Computed properties of Bi4YIn3O12 (P1)

Bi4YIn3O12 was built from BiInO3 (Pna21) by replacing 25% of the In by Y in an ordered pattern.

Structure relaxed by r2SCAN in the program VASP. Also run on that structure: the hybrid HSE06 (VASP).

Computing times, on virtual CPUs of a shared Intel Xeon server
Method | k-points | One run
r2SCAN (VASP) | 4×4×3 | 4.7 min on 12 CPUs
rSCAN (VASP) | 4×4×3 | 4.4 min on 8 CPUs
HSE06 (VASP) | 2×2×2 | 9.8 min on 16 CPUs
One run is the wall time to compute the 20-atom cell from scratch, at fixed geometry with those k-points, plus any analysis of its bands, orbitals and charges, which differs between methods.

Spin-orbit coupling is left out of the properties listed below, though the crystal holds Bi. Optical values are for the mean permittivity over polarisations, from direct transitions, broadened by 0.1 eV or more, and lack excitons, local fields and phonons. They have a k-mesh of their own (6×6×4), which can leave them a few per cent off. For HSE06 they come from the transitions of r2SCAN, all moved by the difference between the direct gaps, which can jump by a few tenths of an eV where that gap changes its k-point or its bands. The onset of absorption is not the band gap. In tests on known crystals, it was typically 23% too low in PBEsol and 8% too low in r2SCAN, but 9% too high with the hybrid HSE06.

The crystal is triclinic (P1). Its primitive cell in POSCAR format:
Bi4YIn3O12
1.0
6.0334 -0.0044 0.0109
-0.0042 5.667 0.0244
0.0152 0.0358 8.4753
O Y In Bi
12 1 3 4
Direct
0.045 0.62 0.9732
0.9576 0.3845 0.4614
0.4487 0.1163 0.4608
0.55 0.8885 0.9653
0.1679 0.1475 0.7273
0.8311 0.8399 0.2321
0.3355 0.6634 0.232
0.6582 0.3331 0.7267
0.2053 0.1991 0.145
0.7929 0.8072 0.641
0.3037 0.6916 0.6415
0.7037 0.3073 0.1459
0.0023 0.4989 0.7259
0.9986 0.5 0.2239
0.497 0.0038 0.2232
0.5016 0.9946 0.7202
0.0629 0.0056 0.4986
0.9367 0.9962 0.0066
0.4416 0.5069 0.0078
0.5597 0.4956 0.4999

Property | Method and value
Band gap (eV) | r2SCAN gives 3.42, HSE06 gives 4.16
Formation energy (eV/atom) | r2SCAN gives −1.823
Volume per atom (Å³) | r2SCAN gives 14.49
Onset of strong absorption (10 per μm), in eV | r2SCAN gives 3.65, HSE06 gives 4.38

In r2SCAN the gap is indirect; the valence edge is mainly O p; the conduction edge is mainly Bi p and O p.

At 0 K, the machine-learned potential MACE-MPA-0 finds no imaginary vibration in a supercell of 80 atoms. Its r2SCAN energy of mixing from BiInO3 and BiYO3 in the Pna21 structure is +3 meV/atom.